Relaxed structures: Al4As3P

In Al4As3P, one Al atom in 16 was replaced by Zn, Ge or Sn. All runs used one cell of 32 atoms, in which the atoms and the lattice relaxed.

Zn substituting for Al in Al4As3P (P-43m), 1 in 16, relaxed in PBE (GPAW):
{"group": "R3m", "cell": {"a": 16.046, "c": 9.844}, "sites": [["Al", "9b", 0.0852, 0.1704, 0.6666], ["Al", "9b", 0.1623, 0.0811, 0.3324], ["Al", "9b", 0.1667, 0.3334, 0.338], ["Al", "18c", 0.0852, 0.4163, 0.6638], ["As", "9b", 0.0828, 0.1656, 0.9162], ["As", "9b", 0.1667, 0.0834, 0.5841], ["As", "18c", 0.0001, 0.2495, 0.2492], ["P", "3a", 0, 0, 0.2519], ["P", "9b", 0.1669, 0.3339, 0.5829], ["Zn", "3a", 0, 0, 0.0092]]}

Sn substituting for Al in Al4As3P (P-43m), 1 in 16, spin-polarized, relaxed in PBE (GPAW):
{"group": "R3m", "cell": {"a": 16.135, "c": 9.925}, "sites": [["Al", "9b", 0.0002, 0.5001, 0.0049], ["Al", "9b", 0.0856, 0.1712, 0.6604], ["Al", "9b", 0.1655, 0.0828, 0.3366], ["Al", "18c", 0.0825, 0.4121, 0.6653], ["As", "9b", 0.0896, 0.1792, 0.909], ["As", "9b", 0.1676, 0.0838, 0.5854], ["As", "18c", 0.0009, 0.2495, 0.2494], ["P", "3a", 0, 0, 0.2727], ["P", "9b", 0.1671, 0.3341, 0.5813], ["Sn", "3a", 0, 0, 0.0063]]}
